Relaxed structures from a DFT study of interstitial C in AlP (F-43m)

They can include metastable forms and reference structures, such as a clean host or a free molecule. Learned potentials proposed many of the starting structures, and made any amorphous part.

A periodic cell (Al64CP64, atomic moments summing to 0.9 μB), relaxed in r2SCAN:
129
Lattice="-10.9567 0 10.9567 0 10.9567 10.9567 -10.9567 10.9567 0" pbc="T T T"
Al -5.463 2.732 2.742
Al -0.011 2.734 2.743
Al -8.18 5.478 2.742
Al -8.248 10.939 2.745
P -4.104 4.111 4.113
P -6.831 6.856 4.118
P -9.619 9.563 4.109
P -12.335 12.32 4.113
Al -8.178 2.727 5.508
Al -5.469 5.48 5.487
Al 0 5.48 5.481
Al -8.23 8.21 5.476
Al -2.743 8.219 5.481
Al -10.97 10.946 5.486
Al -16.413 10.951 5.49
Al -5.497 10.952 5.477
Al -13.696 13.696 5.485
Al -8.249 13.689 5.494
P -9.621 6.845 6.826
P -12.353 9.59 6.848
P -6.864 9.583 6.846
P -6.85 4.123 6.854
P -4.106 6.854 6.858
P -15.06 12.33 6.86
P -9.62 12.324 6.869
P -12.325 15.068 6.852
Al -5.506 2.733 8.2
Al -8.249 5.481 8.204
Al -16.415 8.23 8.211
Al -10.972 8.225 8.208
Al -5.498 8.212 8.217
Al -0.001 8.217 8.216
Al -2.743 10.948 8.21
Al -8.23 10.953 8.217
Al -13.7 16.425 8.218
Al -13.681 10.993 8.255
Al -10.976 13.707 8.25
P -15.145 15.097 9.534
P -9.48 15.057 9.514
P -9.6 4.108 9.586
P -12.336 6.852 9.581
P -6.896 6.86 9.574
P -15.062 9.601 9.589
P -9.622 9.608 9.586
P -4.105 9.572 9.575
P -17.819 12.323 9.583
P -6.826 12.31 9.569
P -12.322 17.793 9.596
P -12.382 12.422 9.681
Al -10.719 16.554 10.812
Al -16.42 5.482 10.949
Al -5.524 5.497 10.942
Al -19.135 8.246 10.948
Al -5.469 10.941 10.947
Al -8.17 13.686 10.948
Al -8.228 2.736 10.956
Al -10.969 5.481 10.953
Al -13.698 8.225 10.956
Al -8.25 8.23 10.951
Al -16.466 10.935 10.954
Al -10.979 10.988 10.968
Al -0.002 10.952 10.954
Al -2.739 13.691 10.953
Al -13.918 13.764 11.03
Al -13.702 19.168 10.965
P -11.64 14.933 12.189
P -12.33 4.107 12.325
P -9.599 6.848 12.326
P -15.06 6.852 12.328
P -17.807 9.591 12.343
P -12.328 9.593 12.329
P -6.845 9.575 12.308
P -20.555 12.324 12.327
P -9.485 12.255 12.319
P -4.107 12.317 12.319
P -17.821 15.066 12.327
P -6.824 15.065 12.324
P -15.15 17.864 12.3
P -9.513 17.856 12.338
P -12.331 20.54 12.321
P -15.152 12.274 12.357
C -13.338 15.088 12.356
Al -13.693 5.479 13.697
Al -8.227 5.481 13.699
Al -16.425 8.223 13.699
Al -10.959 8.221 13.698
Al -5.509 8.238 13.702
Al -8.161 10.914 13.71
Al -13.704 10.958 13.686
Al -16.486 13.677 13.719
Al -13.925 16.393 13.658
Al -10.983 19.147 13.685
Al -13.7 21.906 13.695
Al -10.726 13.552 13.816
P -12.38 17.72 14.979
P -12.328 6.853 15.07
P -15.063 9.596 15.073
P -9.586 9.591 15.067
P -17.855 12.309 15.082
P -12.326 12.337 15.053
P -6.823 12.319 15.076
P -15.156 15.041 15.123
P -20.554 15.065 15.066
P -9.516 15.075 15.119
P -17.82 17.812 15.07
P -15.064 20.536 15.065
Al -8.222 8.225 16.439
Al -10.961 10.957 16.433
Al -13.706 13.706 16.429
Al -10.987 16.424 16.41
Al -13.685 19.143 16.403
Al -16.467 16.441 16.456
P -12.323 9.586 17.802
P -15.061 12.313 17.789
P -9.589 12.326 17.802
P -17.801 15.048 17.792
P -12.334 15.06 17.801
P -20.541 17.809 17.805
P -15.065 17.808 17.794
P -17.799 20.547 17.805
Al -19.117 16.45 19.131
Al -8.222 10.952 19.169
Al -16.424 13.687 19.158
Al -10.961 13.692 19.172
Al -13.702 16.436 19.167
P -12.331 12.319 20.537
P -15.063 15.059 20.535
P -17.781 17.818 20.535
P -20.543 20.542 20.542

A periodic cell (Al64CP64, charge -2), relaxed in r2SCAN:
129
Lattice="-10.9567 0 10.9567 0 10.9567 10.9567 -10.9567 10.9567 0" pbc="T T T"
Al -2.812 2.829 0.037
Al -0.294 0.367 0.29
Al -5.539 8.247 2.712
Al -5.518 2.763 2.776
Al -0.033 2.829 2.814
Al -2.773 5.525 2.777
Al -2.862 0.053 2.865
P -4.135 4.135 4.138
P -6.87 6.85 4.103
P -9.604 9.601 4.076
P -12.363 12.374 4.15
Al -2.772 2.765 5.522
Al -5.499 5.506 5.503
Al -8.231 8.237 5.456
Al -2.707 8.246 5.546
Al -16.476 10.959 5.523
Al -10.97 10.964 5.458
Al -10.959 16.442 5.504
Al -8.258 2.709 5.55
P -9.594 6.867 6.84
P -12.335 9.598 6.842
P -6.847 9.59 6.847
P -9.59 12.321 6.838
P -6.864 4.114 6.867
P -4.101 6.851 6.875
P -15.099 12.34 6.879
P -12.337 15.067 6.862
Al -10.951 2.761 8.227
Al -8.221 5.503 8.222
Al -10.965 8.228 8.214
Al -5.457 8.237 8.232
Al -13.715 10.956 8.222
Al -8.214 10.961 8.215
Al -10.953 13.697 8.217
Al -16.502 13.667 8.262
Al -13.683 16.425 8.259
P -12.268 17.796 9.544
P -9.594 4.146 9.597
P -12.338 6.861 9.589
P -6.84 6.866 9.596
P -15.087 9.587 9.583
P -9.588 9.592 9.59
P -4.079 9.602 9.606
P -17.897 12.268 9.584
P -12.33 12.324 9.587
P -6.838 12.321 9.592
P -15.093 15.046 9.593
P -9.574 15.054 9.576
P -10.47 20.38 10.491
Al -10.947 16.434 10.95
Al -13.558 19.231 10.928
Al -8.225 2.761 10.954
Al -10.971 5.5 10.974
Al -13.717 8.228 10.96
Al -8.212 8.228 10.967
Al -16.482 10.951 10.955
Al -10.962 10.959 10.965
Al -5.459 10.964 10.973
Al -13.704 13.694 10.964
Al -8.216 13.697 10.956
Al -5.497 16.441 10.964
Al -16.408 16.455 10.971
P -15.092 6.87 12.337
P -9.587 6.861 12.341
P -17.887 9.572 12.254
P -12.332 9.586 12.336
P -6.841 9.598 12.338
P -15.074 12.308 12.32
P -9.584 12.324 12.334
P -17.793 15.079 12.319
P -12.32 15.055 12.323
P -6.857 15.065 12.339
P -15.012 17.843 12.291
P -9.535 17.788 12.269
P -12.36 4.165 12.363
P -4.148 12.373 12.365
P -20.556 12.486 12.425
P -12.496 20.647 12.494
Al -10.92 19.233 13.545
Al -19.207 10.958 13.647
Al -10.957 8.228 13.722
Al -13.708 10.952 13.712
Al -8.219 10.956 13.72
Al -16.431 13.694 13.689
Al -10.96 13.693 13.709
Al -19.167 16.433 13.699
Al -8.253 16.421 13.687
Al -13.677 16.454 13.68
Al -16.409 19.168 13.681
P -17.809 12.315 15.043
P -15.045 15.064 15.048
P -17.782 17.797 15.046
P -12.287 17.846 15.008
P -12.334 6.87 15.097
P -15.072 9.569 15.077
P -9.581 9.587 15.092
P -12.316 12.308 15.08
P -6.876 12.34 15.103
P -9.59 15.045 15.097
P -20.54 15.103 15.102
P -15.131 20.546 15.133
Al -16.43 10.964 16.431
Al -19.167 13.687 16.423
Al -13.686 13.693 16.434
Al -16.418 16.422 16.421
Al -10.969 16.457 16.408
Al -19.157 19.142 16.442
Al -13.676 19.167 16.408
Al -10.952 10.951 16.489
P -15.043 12.315 17.811
P -17.784 15.043 17.786
P -12.315 15.079 17.794
P -20.527 17.765 17.78
P -15.041 17.796 17.782
P -17.79 20.515 17.793
P -12.25 9.571 17.896
P -9.58 12.267 17.903
Al -13.649 10.958 19.209
Al -16.422 13.687 19.169
Al -19.15 16.423 19.153
Al -13.696 16.433 19.168
Al -16.436 19.143 19.157
Al -21.655 19.248 19.282
Al -19.255 21.648 19.263
C -20.132 20.181 20.144
P -15.099 15.101 20.542
P -17.769 17.761 20.527
P -12.427 12.488 20.556
Al -19.265 19.243 21.661

A periodic cell (Al64CP64, charge -1, atomic moments summing to 0.5 μB), relaxed in r2SCAN:
129
Lattice="-10.9567 0 10.9567 0 10.9567 10.9567 -10.9567 10.9567 0" pbc="T T T"
Al -2.718 2.732 0.02
Al -5.479 5.48 0.006
Al -10.885 11.021 0.255
Al -5.478 2.738 2.74
Al -8.225 5.491 2.734
Al -8.501 11.012 2.678
Al -10.948 13.454 2.745
P -4.103 4.118 4.097
P -6.851 6.876 4.088
P -9.641 9.56 4.152
P -12.402 12.278 4.178
Al -5.462 5.511 5.444
Al -8.207 2.748 5.463
Al -2.746 2.747 5.486
Al -8.222 8.237 5.468
Al -11.007 10.923 5.521
Al -8.251 13.697 5.472
Al -10.953 16.438 5.507
P -6.825 4.137 6.809
P -9.598 6.879 6.817
P -4.101 6.88 6.829
P -6.854 9.619 6.829
P -15.04 12.309 6.821
P -12.359 9.545 6.892
P -9.61 12.314 6.855
P -12.331 15.074 6.859
Al -5.399 2.771 8.13
Al -8.188 5.55 8.143
Al -10.936 2.724 8.22
Al -2.715 5.516 8.2
Al -10.969 8.188 8.244
Al -5.461 8.27 8.19
Al -13.714 10.94 8.238
Al -8.233 10.956 8.222
Al -10.967 13.691 8.222
Al -5.481 13.696 8.22
Al -8.222 16.438 8.222
P -17.672 12.296 9.426
P -9.55 4.186 9.469
P -6.82 6.893 9.55
P -12.317 6.796 9.616
P -15.079 9.564 9.606
P -9.592 9.573 9.595
P -4.093 9.62 9.582
P -12.334 12.318 9.592
P -6.855 12.326 9.591
P -15.031 15.098 9.554
P -9.596 15.069 9.59
P -12.308 17.839 9.584
Al -7.826 3.01 10.559
Al -5.358 5.603 10.907
Al -13.701 13.704 10.945
Al -10.924 5.41 10.984
Al -19.183 8.249 10.962
Al -13.695 8.19 10.958
Al -8.215 8.198 10.957
Al -2.712 8.26 10.957
Al -10.964 10.943 10.96
Al -16.449 10.962 10.96
Al -5.481 10.958 10.964
Al -8.224 13.697 10.958
Al -10.96 16.449 10.959
P -17.632 15.217 12.238
P -9.576 6.812 12.325
P -15.079 6.854 12.341
P -12.329 9.57 12.327
P -6.852 9.576 12.326
P -17.891 9.677 12.336
P -15.073 12.334 12.312
P -9.593 12.321 12.324
P -4.11 12.317 12.34
P -12.333 15.07 12.321
P -6.854 15.068 12.33
P -9.599 17.822 12.332
P -15.007 17.868 12.337
P -12.281 4.036 12.368
P -19.865 13.326 12.386
P -12.351 20.536 12.37
C -20.96 11.972 12.688
Al -19.226 16.286 13.648
Al -13.666 5.46 13.683
Al -10.948 8.191 13.688
Al -16.475 8.276 13.668
Al -8.222 10.946 13.692
Al -13.7 10.961 13.679
Al -16.48 13.698 13.652
Al -10.961 13.697 13.689
Al -13.712 16.421 13.701
Al -16.471 19.136 13.708
Al -10.992 19.157 13.725
Al -13.735 21.877 13.736
P -17.899 12.325 14.996
P -17.86 17.733 15.03
P -12.325 6.851 15.07
P -15.081 9.614 15.052
P -9.585 9.572 15.059
P -12.333 12.332 15.057
P -6.848 12.318 15.061
P -20.63 15.015 15.093
P -15.095 15.046 15.055
P -9.591 15.07 15.059
P -12.351 17.774 15.087
P -15.111 20.501 15.087
Al -13.691 8.247 16.418
Al -16.476 11.001 16.391
Al -10.952 10.958 16.418
Al -13.71 13.699 16.432
Al -16.464 16.42 16.426
Al -10.964 16.421 16.445
Al -19.173 19.137 16.419
Al -16.451 21.898 16.444
Al -13.721 19.148 16.453
P -12.321 9.614 17.805
P -15.069 12.327 17.805
P -9.577 12.329 17.781
P -12.33 15.047 17.817
P -17.822 15.053 17.81
P -20.552 17.832 17.837
P -15.087 17.774 17.814
P -17.819 20.514 17.8
Al -10.933 8.287 19.21
Al -8.225 10.949 19.153
Al -13.652 10.998 19.203
Al -13.704 16.415 19.187
Al -16.446 19.156 19.182
P -12.249 12.324 20.618
P -15.067 15.05 20.564
P -17.82 17.808 20.564
P -20.548 20.633 20.613

A periodic cell (Al64CP64, charge +1, atomic moments summing to 0.5 μB), relaxed in r2SCAN:
129
Lattice="-10.9567 0 10.9567 0 10.9567 10.9567 -10.9567 10.9567 0" pbc="T T T"
Al -0.231 2.73 2.681
Al -2.768 5.5 2.752
Al -5.412 8.154 2.761
Al -7.952 10.706 2.893
P -4.119 4.111 4.111
P -6.843 6.841 4.112
P -9.597 9.573 4.104
P -12.391 12.301 4.139
Al -8.217 2.744 5.48
Al -2.761 2.746 5.492
Al -10.956 5.476 5.487
Al -5.477 5.476 5.487
Al -8.213 8.2 5.485
Al -2.717 8.211 5.496
Al -5.446 10.934 5.499
Al -10.959 10.971 5.478
Al -8.263 13.697 5.454
P -9.581 6.845 6.849
P -12.32 9.584 6.83
P -6.852 9.587 6.841
P -15.062 12.319 6.841
P -9.593 12.328 6.844
P -12.325 15.065 6.837
P -6.847 4.11 6.856
P -4.105 6.85 6.85
Al -5.428 2.757 8.184
Al -8.214 5.484 8.216
Al -10.957 8.217 8.205
Al -5.478 8.218 8.212
Al -2.762 10.948 8.21
Al -13.683 10.954 8.203
Al -8.224 10.955 8.214
Al -10.962 13.7 8.214
Al -5.513 13.698 8.199
Al -13.673 16.448 8.209
Al -8.233 16.436 8.204
Al -10.951 19.206 8.255
P -17.725 12.303 9.541
P -9.59 4.109 9.6
P -12.324 6.848 9.57
P -6.847 6.854 9.584
P -15.044 9.573 9.568
P -9.594 9.586 9.577
P -4.121 9.588 9.588
P -12.324 12.324 9.578
P -6.86 12.326 9.579
P -15.043 15.08 9.582
P -9.589 15.066 9.582
P -12.323 17.817 9.597
Al -7.942 2.941 10.79
Al -5.425 5.531 10.94
Al -8.221 8.225 10.949
Al -13.677 13.702 10.949
Al -2.803 13.725 10.934
Al -10.963 5.502 10.962
Al -13.683 8.21 10.953
Al -2.763 8.204 10.95
Al -16.368 10.945 10.953
Al -10.956 10.957 10.953
Al -5.492 10.96 10.954
Al -0.206 10.989 11.029
Al -8.226 13.694 10.954
Al -10.959 16.43 10.952
Al -5.506 16.441 10.953
Al -8.238 19.166 10.955
P -12.412 4.177 12.28
P -15.056 6.832 12.305
P -9.591 6.86 12.323
P -17.693 9.487 12.291
P -12.323 9.586 12.322
P -6.86 9.591 12.322
P -19.779 12.276 12.295
P -15.037 12.326 12.326
P -9.593 12.327 12.325
P -4.123 12.329 12.324
C -21.428 12.365 12.343
P -12.322 15.068 12.33
P -6.859 15.065 12.326
P -15.059 17.819 12.345
P -9.587 17.794 12.327
P -17.714 15.145 12.362
P -12.398 20.494 12.374
Al -8.249 5.482 13.697
Al -10.961 8.224 13.7
Al -5.507 8.213 13.696
Al -2.8 10.939 13.719
Al -13.676 10.95 13.703
Al -8.224 10.96 13.696
Al -16.375 13.702 13.695
Al -10.954 13.695 13.698
Al -5.489 13.697 13.697
Al -13.687 16.438 13.697
Al -8.219 16.426 13.702
Al -10.964 19.144 13.69
P -20.601 14.997 14.974
P -12.328 6.848 15.061
P -15.043 9.576 15.073
P -9.589 9.591 15.068
P -17.758 12.35 15.085
P -12.322 12.329 15.074
P -6.858 12.331 15.068
P -15.051 15.077 15.081
P -9.592 15.067 15.073
P -17.831 17.797 15.068
P -12.327 17.801 15.079
P -15.112 20.528 15.087
Al -10.957 5.461 16.409
Al -8.23 8.219 16.444
Al -10.958 10.955 16.439
Al -5.505 10.96 16.449
Al -13.684 13.698 16.443
Al -16.451 16.436 16.433
Al -13.709 19.172 16.435
P -12.322 9.597 17.822
P -15.071 12.338 17.803
P -9.586 12.329 17.806
P -17.838 15.06 17.774
P -12.322 15.068 17.817
P -20.563 17.814 17.808
P -15.081 17.806 17.801
P -17.83 20.549 17.825
Al -8.242 10.963 19.189
Al -10.953 13.687 19.17
Al -13.71 16.439 19.168
Al -16.448 19.173 19.172
P -12.384 12.364 20.519
P -15.116 15.085 20.513
P -17.829 17.811 20.534
P -20.579 20.634 20.644

A periodic cell (Al27CP27, charge +2), relaxed in r2SCAN:
55
Lattice="-8.2175 0 8.2175 0 8.2175 8.2175 -8.2175 8.2175 0" pbc="T T T"
Al -2.775 2.756 0.071
Al -10.872 8.157 2.715
Al -8.136 5.414 2.761
Al -5.139 2.667 2.885
P -3.97 4.305 4.095
P -6.83 6.875 4.083
P -9.562 9.585 4.075
C -5.455 1.655 4.627
Al -2.607 2.862 5.37
Al -8.17 8.26 5.447
Al -5.457 5.542 5.455
Al -2.749 8.234 5.484
Al -8.441 2.818 5.744
P -4.572 1.782 6.217
P -6.909 4.226 6.818
P -4.074 6.837 6.848
P -9.589 6.871 6.765
P -6.804 9.584 6.843
P -9.504 12.329 6.865
Al -5.623 2.801 8.159
Al -8.226 5.553 8.23
Al -5.428 8.22 8.194
Al -8.104 10.975 8.227
Al -10.921 13.678 8.197
Al -8.225 16.414 8.241
Al -5.46 13.618 8.265
Al -10.704 8.014 8.402
P -12.35 6.91 9.545
P -12.326 12.266 9.491
P -9.577 4.164 9.572
P -6.802 6.883 9.582
P -4.043 9.516 9.605
P -15.075 9.599 9.555
P -9.557 9.646 9.564
P -9.516 14.976 9.595
P -6.714 12.2 9.729
Al -8.218 2.756 10.925
Al -10.874 5.606 10.909
Al -8.183 8.24 10.895
Al -10.99 10.95 10.943
Al -13.694 13.616 10.881
Al -13.7 8.27 10.951
P -12.243 14.923 12.222
P -9.522 6.938 12.332
P -12.319 9.595 12.321
P -15.055 12.319 12.298
P -9.575 12.279 12.309
P -7.155 9.545 12.671
Al -8.193 5.475 13.659
Al -13.687 10.958 13.682
Al -10.944 13.617 13.69
Al -13.556 16.099 13.676
P -12.323 12.31 15.076
P -15.057 15.027 15.096
P -9.691 9.553 15.194

A periodic cell (Al27CP27, charge -2), relaxed in r2SCAN:
55
Lattice="-8.2175 0 8.2175 0 8.2175 8.2175 -8.2175 8.2175 0" pbc="T T T"
Al -5.356 2.62 2.806
Al -2.687 5.397 2.812
Al -5.485 8.198 2.797
P -9.488 9.478 4.048
P -6.756 6.742 4.091
P -3.942 3.931 4.209
Al -8.072 2.627 5.449
Al -10.683 5.466 5.45
Al -5.381 5.36 5.457
Al -8.262 7.925 5.471
Al -2.678 8.169 5.499
Al -5.464 10.925 5.491
Al -8.126 13.625 5.532
Al -13.183 8.039 5.695
Al -10.834 10.578 5.657
C -9.384 6.598 6.423
P -10.682 7.867 6.61
P -6.927 4.19 6.822
P -4.05 6.775 6.845
P -6.866 9.468 6.796
P -9.515 12.202 6.867
P -12.555 9.851 7.091
Al -8.433 5.668 7.887
Al -13.575 5.416 8.248
Al -16.324 8.156 8.201
Al -5.46 8.161 8.192
Al -8.148 10.853 8.247
Al -10.895 13.6 8.205
Al -5.676 2.936 8.333
Al -11.261 8.555 8.622
P -9.57 4.178 9.494
P -6.926 6.819 9.488
P -4.036 9.509 9.544
P -9.475 14.964 9.541
P -15.073 9.582 9.626
P -6.709 12.198 9.594
P -12.308 12.329 9.621
P -12.336 6.8 9.742
P -9.508 9.607 9.748
Al -8.247 2.739 10.913
Al -5.497 5.482 10.895
Al -8.1 13.581 10.924
Al -10.867 16.335 10.898
Al -8.103 8.178 11.042
Al -10.928 10.961 11.009
P -12.217 14.918 12.213
P -9.457 12.215 12.296
P -15.04 12.292 12.296
P -9.508 6.788 12.383
P -6.616 9.414 12.443
P -12.288 9.558 12.36
P -12.22 12.326 15.015
P -9.501 9.539 15.067
P -14.906 15.006 15.085
Al -10.906 10.927 16.412

A periodic cell (Al27CP27, charge +1, atomic moments summing to 0.5 μB), relaxed in r2SCAN:
55
Lattice="-8.2175 0 8.2175 0 8.2175 8.2175 -8.2175 8.2175 0" pbc="T T T"
Al -0.237 2.586 2.685
Al -2.741 5.433 2.719
Al -5.269 8.051 2.896
P -4.129 4.085 4.073
P -6.879 6.842 4.071
P -9.69 9.489 4.131
Al -2.743 2.724 5.439
Al -5.485 5.468 5.427
Al -5.544 10.933 5.442
Al -8.215 13.647 5.439
Al -8.25 8.184 5.478
Al -2.708 8.154 5.477
P -6.855 4.101 6.803
P -9.606 6.795 6.827
P -4.124 6.822 6.813
P -12.291 9.526 6.768
P -6.876 9.551 6.822
P -9.592 12.301 6.81
Al -5.203 2.924 7.958
Al -8.232 5.441 8.204
Al -2.718 5.474 8.163
Al -10.942 8.19 8.193
Al -5.501 8.184 8.186
Al -0.174 8.177 8.225
Al -8.233 10.927 8.186
Al -2.826 10.94 8.171
Al -5.54 13.679 8.181
P -9.65 4.074 9.52
P -12.325 6.799 9.538
P -6.869 6.814 9.551
C -15.937 9.434 9.588
P -9.593 9.56 9.56
P -4.146 9.553 9.561
P -6.87 12.299 9.558
P -12.261 12.374 9.571
P -9.659 15.009 9.605
P -14.365 9.965 9.779
Al -5.544 5.418 10.923
Al -8.229 8.181 10.922
Al -10.916 10.947 10.93
Al -5.504 10.925 10.925
Al -8.233 13.657 10.919
Al -2.835 8.151 10.952
P -15.153 12.212 12.224
P -9.588 6.811 12.293
P -6.87 9.56 12.291
P -9.594 12.326 12.32
P -12.415 15 12.313
P -12.258 9.602 12.37
Al -8.219 10.931 13.65
Al -5.534 8.184 13.672
Al -11.004 13.669 13.675
P -9.625 9.617 15.025
P -12.401 12.315 15.021
P -15.132 15.09 15.079

A periodic cell (Al27CP27, atomic moments summing to 0.9 μB), relaxed in r2SCAN:
55
Lattice="-8.2175 0 8.2175 0 8.2175 8.2175 -8.2175 8.2175 0" pbc="T T T"
Al -0.193 0.092 0.106
Al -0.216 2.726 2.747
Al -8.222 5.503 2.746
Al -5.475 2.766 2.762
P -4.106 4.144 4.131
P -6.847 6.9 4.096
P -9.663 9.581 4.175
Al -8.21 2.762 5.489
Al -2.721 2.778 5.494
Al -10.979 5.502 5.494
Al -5.487 5.519 5.476
Al -13.72 8.243 5.537
Al -8.221 8.251 5.488
Al -5.519 10.987 5.475
P -9.568 6.854 6.847
P -12.241 9.594 6.817
P -6.838 4.143 6.855
P -4.116 6.88 6.858
P -6.856 9.612 6.863
P -9.575 12.365 6.864
Al -5.255 2.894 8.076
Al -10.998 2.789 8.215
Al -13.725 5.53 8.237
Al -8.209 5.501 8.24
Al -2.736 5.508 8.223
Al -10.909 8.228 8.231
Al -5.482 8.246 8.234
Al -8.215 10.986 8.234
P -14.406 9.452 9.378
P -9.636 4.174 9.568
P -12.243 6.81 9.587
P -6.849 6.875 9.605
P -9.569 9.612 9.612
P -4.117 9.617 9.604
P -12.284 12.395 9.626
P -6.847 12.354 9.61
P -9.659 15.051 9.64
C -16.079 9.626 9.69
Al -10.927 5.49 10.989
Al -5.516 5.479 10.978
Al -8.207 8.239 10.986
Al -2.793 8.223 11
Al -10.932 10.983 10.977
Al -13.491 8.121 11.054
P -15.134 12.294 12.285
P -9.569 6.871 12.358
P -12.292 9.636 12.381
P -6.839 9.613 12.353
P -9.58 12.366 12.353
P -12.386 15.072 12.364
Al -10.944 8.236 13.718
Al -16.402 13.728 13.729
P -9.633 9.655 15.044
P -12.381 12.37 15.065
P -15.128 15.17 15.166

A periodic cell (Al27CP27, charge +2), relaxed in HSE06:
55
Lattice="-8.2175 0 8.2175 0 8.2175 8.2175 -8.2175 8.2175 0" pbc="T T T"
Al -0.152 2.684 2.708
Al -2.703 5.438 2.765
Al -5.174 7.885 3.073
P -4.121 4.107 4.103
P -6.902 6.816 4.144
P -9.632 9.539 4.107
Al -2.705 2.754 5.44
Al -5.475 5.472 5.48
Al -8.242 8.236 5.508
Al -2.699 8.181 5.514
Al -5.549 10.977 5.484
P -6.896 4.135 6.822
P -9.608 6.84 6.836
P -4.119 6.852 6.849
P -12.276 9.558 6.787
P -9.584 12.331 6.842
P -6.862 9.585 6.851
Al -5.16 3.051 7.896
Al -8.233 5.511 8.229
Al -2.705 5.507 8.195
Al -10.915 8.226 8.221
Al -5.495 8.22 8.219
Al -8.22 10.959 8.21
Al -2.821 10.979 8.203
Al -5.54 13.688 8.205
Al -0.125 8.246 8.268
P -9.62 4.11 9.534
P -12.295 6.799 9.551
P -6.862 6.857 9.584
C -15.705 9.578 9.623
P -14.086 9.561 9.562
P -9.571 9.589 9.585
P -4.133 9.587 9.58
P -6.86 12.319 9.588
P -12.282 12.377 9.632
P -9.623 15.068 9.638
Al -5.489 10.95 10.948
Al -8.231 13.664 10.938
Al -5.54 5.479 10.964
Al -8.22 8.212 10.96
Al -2.819 8.203 10.972
Al -10.895 10.958 10.952
P -9.579 6.84 12.332
P -6.858 9.591 12.315
P -15.131 12.269 12.26
P -9.599 12.35 12.345
P -12.389 15.051 12.337
P -12.292 9.643 12.373
Al -5.527 8.216 13.689
Al -8.225 10.945 13.659
Al -16.422 13.691 13.702
Al -11.001 13.704 13.695
P -12.385 12.348 15.045
P -9.617 9.648 15.069
P -15.11 15.134 15.123

A periodic cell (Al27CP27, charge +1, net moment 1 μB), relaxed in HSE06:
55
Lattice="-8.2175 0 8.2175 0 8.2175 8.2175 -8.2175 8.2175 0" pbc="T T T"
Al -5.477 2.735 2.742
Al -0.213 2.722 2.677
Al -2.701 5.444 2.77
Al -5.214 7.95 2.899
P -4.108 4.104 4.115
P -6.855 6.831 4.113
P -9.637 9.562 4.12
Al -5.541 10.967 5.447
Al -5.504 0.007 5.504
Al -8.206 2.728 5.477
Al -5.473 5.466 5.484
Al -8.22 8.232 5.469
Al -2.727 8.194 5.486
Al -10.927 10.969 5.47
P -9.571 6.838 6.821
P -4.115 6.853 6.846
P -12.254 9.563 6.814
P -6.854 9.585 6.837
P -9.567 12.34 6.845
P -6.847 4.106 6.859
Al -5.194 2.945 8.05
Al -8.21 5.497 8.219
Al -2.711 5.502 8.2
Al -10.893 8.208 8.216
Al -5.483 8.225 8.213
Al -8.206 10.96 8.208
Al -2.811 10.98 8.189
Al -5.511 13.691 8.208
Al -0.178 8.248 8.297
P -9.649 4.152 9.519
P -12.23 6.754 9.542
P -14.275 9.521 9.546
P -6.849 6.86 9.582
C -15.921 9.629 9.607
P -9.555 9.588 9.587
P -4.121 9.59 9.585
P -6.846 12.321 9.591
P -12.248 12.402 9.642
P -9.638 15.037 9.646
Al -5.524 5.476 10.967
Al -8.204 8.214 10.968
Al -2.802 8.203 10.982
Al -10.896 10.958 10.957
Al -8.216 13.67 10.953
P -15.144 12.275 12.25
P -9.568 6.846 12.339
P -12.301 9.623 12.338
P -6.842 9.591 12.333
P -12.383 15.055 12.349
P -9.576 12.336 12.353
Al -16.403 13.707 13.712
Al -10.979 13.701 13.692
P -9.633 9.627 15.047
P -12.385 12.341 15.022
P -15.105 15.152 15.155

A periodic cell (Al27CP27, net moment 2 μB), relaxed in HSE06:
55
Lattice="-8.2175 0 8.2175 0 8.2175 8.2175 -8.2175 8.2175 0" pbc="T T T"
Al -2.521 0.166 2.583
Al -5.473 2.761 2.775
Al -0.006 2.76 2.756
Al -8.17 5.477 2.76
Al -2.742 5.496 2.766
P -4.113 4.135 4.14
P -6.832 6.867 4.136
P -9.553 9.642 4.16
Al -8.178 2.732 5.524
Al -2.782 2.735 5.512
Al -5.477 5.494 5.52
Al -8.193 8.234 5.508
Al -2.737 8.242 5.511
Al -5.489 10.966 5.496
Al -8.275 13.688 5.532
Al -10.749 5.374 5.571
P -12.395 9.55 6.818
P -6.829 4.119 6.895
P -9.559 6.891 6.911
P -4.096 6.864 6.88
P -6.85 9.618 6.892
P -9.656 12.33 6.9
Al -10.969 2.781 8.215
Al -13.698 5.506 8.233
Al -8.204 5.489 8.25
Al -11.003 8.24 8.227
Al -5.473 8.226 8.232
Al -16.416 8.252 8.245
Al -8.247 10.976 8.245
Al -13.659 10.979 8.266
Al -10.99 13.712 8.297
P -9.596 4.131 9.602
P -12.336 6.863 9.616
P -6.888 6.906 9.585
P -15.056 9.624 9.616
P -9.635 9.613 9.595
P -4.113 9.627 9.589
P -6.827 12.325 9.59
P -9.502 15.064 9.564
P -12.393 12.416 9.709
Al -13.695 8.243 10.982
Al -8.258 8.253 10.972
Al -10.978 10.993 10.981
Al -5.664 5.562 11.089
P -11.651 14.895 12.066
P -6.883 9.631 12.32
P -9.495 12.267 12.336
P -9.601 6.868 12.358
P -12.325 9.61 12.355
P -15.141 12.299 12.39
C -13.294 15.058 12.487
Al -5.679 8.183 13.72
P -12.33 12.373 15.049
P -9.584 9.616 15.099
P -15.148 15.05 15.142
